Relaxed structures: Ag2Ti2HfS6

One point defect at a time was put into Ag2Ti2HfS6: S vacancy; S-on-Ag antisite. The perfect cell has 33 atoms. Its lattice was held, and the atoms relaxed.

Ag2Ti2HfS6 (P-31m), relaxed in PBEsol (GPAW):
{"group": "P-31m", "cell": {"a": 6.028, "c": 6.417}, "sites": [["Ag", "2c", "1/3", "2/3", 0], ["Hf", "1b", 0, 0, 0.5], ["S", "6k", 0, 0.3379, 0.2726], ["Ti", "2d", "1/3", "2/3", 0.5]]}

A neutral S vacancy in Ag2Ti2HfS6 (P-31m), 33-atom cell, relaxed in r2SCAN (VASP):
32
Lattice="6.11 0 6.5328 -3.055 5.2914 6.5328 -3.055 -5.2914 6.5328" pbc="T T T"
Hf 0.027 0 3.085
S 1.118 -1.766 4.541
S 1.118 1.766 4.541
S -1.909 0 4.609
S 4.038 0 4.566
S -1.9 -3.53 4.682
S -1.9 3.53 4.682
Ag 2.881 -1.8 6.47
Ag -2.926 -1.634 6.468
Ag -2.926 1.634 6.468
Ag 2.881 1.8 6.47
Ag -1.102 -4.003 7.261
Ag -1.102 4.003 7.261
S -0.929 -1.715 8.303
S 2.137 0 8.326
S -0.929 1.715 8.303
Ti 0.177 -3.314 9.823
Ti 3.122 -1.759 9.756
Ti -2.925 -1.695 9.785
Hf 0.092 0 9.831
Ti -2.925 1.695 9.785
Ti 3.122 1.759 9.756
Ti 0.177 3.314 9.823
S 1.145 -1.747 11.307
S -2.008 0 11.256
S 1.145 1.747 11.307
S 2.087 -3.452 14.799
S -0.997 -1.785 14.85
S -0.997 1.785 14.85
S 2.087 3.452 14.799
S 2.126 0 14.871
Hf 0.04 0 16.295

A neutral S vacancy in Ag2Ti2HfS6 (P-31m), 33-atom cell, relaxed in PBEsol (GPAW):
32
Lattice="6.028 0 6.4169 -3.014 5.2204 6.4169 -3.014 -5.2204 6.4169" pbc="T T T"
Hf 0.064 0 3.001
S 1.083 -1.755 4.505
S -1.867 0 4.54
S 3.974 0 4.54
S 1.083 1.755 4.505
S -1.86 -3.486 4.627
S -1.86 3.486 4.627
Ag -2.857 -1.603 6.344
Ag -2.857 1.603 6.344
Ag 2.857 -1.781 6.358
Ag 2.857 1.781 6.358
Ag -1.097 -3.938 7.12
Ag -1.097 3.938 7.12
S -0.903 -1.689 8.119
S 2.106 0 8.145
S -0.903 1.689 8.119
Ti -2.882 -1.667 9.594
Ti 3.081 -1.73 9.583
Ti -2.882 1.667 9.594
Ti 3.081 1.73 9.583
Ti 0.163 -3.274 9.671
Hf 0.092 0 9.671
Ti 0.163 3.274 9.671
S -2.001 0 11.096
S 1.135 -1.727 11.155
S 1.135 1.727 11.155
S 2.046 -3.395 14.493
S 2.046 3.395 14.493
S -1.012 -1.766 14.554
S 2.09 0 14.56
S -1.012 1.766 14.554
Hf 0.028 0 16.003

A neutral S-on-Ag antisite in Ag2Ti2HfS6 (P-31m), 33-atom cell, relaxed in r2SCAN (VASP):
33
Lattice="6.11 0 6.5328 -3.055 5.2914 6.5328 -3.055 -5.2914 6.5328" pbc="T T T"
Hf 0.256 -0.116 3.102
S -1.912 0.303 4.32
S 1.014 -1.828 4.708
S 3.995 -0.054 4.712
S 1.053 1.687 4.695
S -2.125 3.454 4.739
S -2.036 -3.637 4.819
S -2.536 -0.795 5.873
Ag -0.072 3.297 6.499
Ag -0.007 -3.366 6.579
Ag 2.985 -1.746 6.553
Ag 3.166 1.655 6.632
S -1.096 -1.839 8.441
S -1.093 1.711 8.375
S 2.026 -0.073 8.467
Ti 2.783 1.925 9.708
Ti 0.004 -3.516 9.802
Ti 0.042 3.432 9.77
Ti -3.114 -1.827 9.852
Hf -0.075 -0.061 9.852
Ti -3.105 1.664 9.884
Ti 3.049 -1.719 10.198
S 0.886 -1.88 11.323
S -2.107 -0.065 11.333
S 0.971 1.729 11.281
Ag 2.744 1.809 13.182
S -1.068 -1.701 14.773
S -3.915 -0.019 14.752
S 2.002 -3.54 14.973
S 2.037 -0.07 15.014
S -0.993 1.878 15.032
S 1.934 3.434 15.015
Hf -0.04 0.005 16.377

A neutral S-on-Ag antisite in Ag2Ti2HfS6 (P-31m), 33-atom cell, relaxed in PBEsol (GPAW):
33
Lattice="6.028 0 6.4169 -3.014 5.2204 6.4169 -3.014 -5.2204 6.4169" pbc="T T T"
Hf 0.269 -0.121 3.054
S -1.884 0.317 4.241
S 1.009 -1.812 4.668
S 3.934 -0.042 4.665
S 1.05 1.661 4.655
S -2.111 3.396 4.701
S -2.005 -3.574 4.778
S -2.532 -0.786 5.805
Ag 2.981 -1.745 6.409
Ag -0.072 3.258 6.373
Ag 0.009 -3.343 6.473
Ag 3.1 1.642 6.523
S -1.106 -1.816 8.249
S -1.087 1.693 8.181
S 2.011 -0.086 8.27
Ti 2.738 1.906 9.509
Ti 0.008 -3.476 9.608
Ti 0.024 3.396 9.598
Ti -3.068 -1.794 9.706
Hf -0.074 -0.059 9.665
Ti -3.062 1.646 9.705
Ti 3.002 -1.697 10.012
S 0.972 1.707 11.103
S 0.869 -1.858 11.152
S -2.075 -0.058 11.175
Ag 2.731 1.778 12.967
S -3.849 -0.03 14.444
S -1.062 -1.663 14.465
S 1.965 -3.491 14.701
S 2.015 -0.084 14.722
S -0.967 1.866 14.726
S 1.886 3.394 14.724
Hf -0.044 0.004 16.094
